Relaxed structures: Ti2SiGe

A uniaxial stress strained Ti2SiGe along [100]. Positive strain is tensile. Indices refer to the conventional cell of the ordered crystal (Pmmm). The atoms and the rest of the lattice relaxed, so that the only stress is the imposed one.

Ti2SiGe (Pmmm), -0.8% uniaxial strain along [100], relaxed in PBEsol (VASP):
{"group": "Pmmm", "cell": {"a": 3.597, "b": 3.78, "c": 4.366}, "sites": [["Ge", "1f", 0.5, 0.5, 0], ["Si", "1g", 0, 0.5, 0.5], ["Ti", "1a", 0, 0, 0], ["Ti", "1d", 0.5, 0, 0.5]]}

Ti2SiGe (Pmmm), +0.8% uniaxial strain along [100], relaxed in PBEsol (VASP):
{"group": "Pmmm", "cell": {"a": 3.655, "b": 3.765, "c": 4.321}, "sites": [["Ge", "1f", 0.5, 0.5, 0], ["Si", "1g", 0, 0.5, 0.5], ["Ti", "1a", 0, 0, 0], ["Ti", "1d", 0.5, 0, 0.5]]}

Ti2SiGe (Pmmm), +1.6% uniaxial strain along [100], relaxed in PBEsol (VASP):
{"group": "Pmmm", "cell": {"a": 3.684, "b": 3.761, "c": 4.294}, "sites": [["Ge", "1f", 0.5, 0.5, 0], ["Si", "1g", 0, 0.5, 0.5], ["Ti", "1a", 0, 0, 0], ["Ti", "1d", 0.5, 0, 0.5]]}

Ti2SiGe (Pmmm), +1.6% uniaxial strain along [100], other dimensions held, relaxed in PBEsol (VASP):
{"group": "Pmmm", "cell": {"a": 3.684, "b": 3.771, "c": 4.347}, "sites": [["Ge", "1f", 0.5, 0.5, 0], ["Si", "1g", 0, 0.5, 0.5], ["Ti", "1a", 0, 0, 0], ["Ti", "1d", 0.5, 0, 0.5]]}
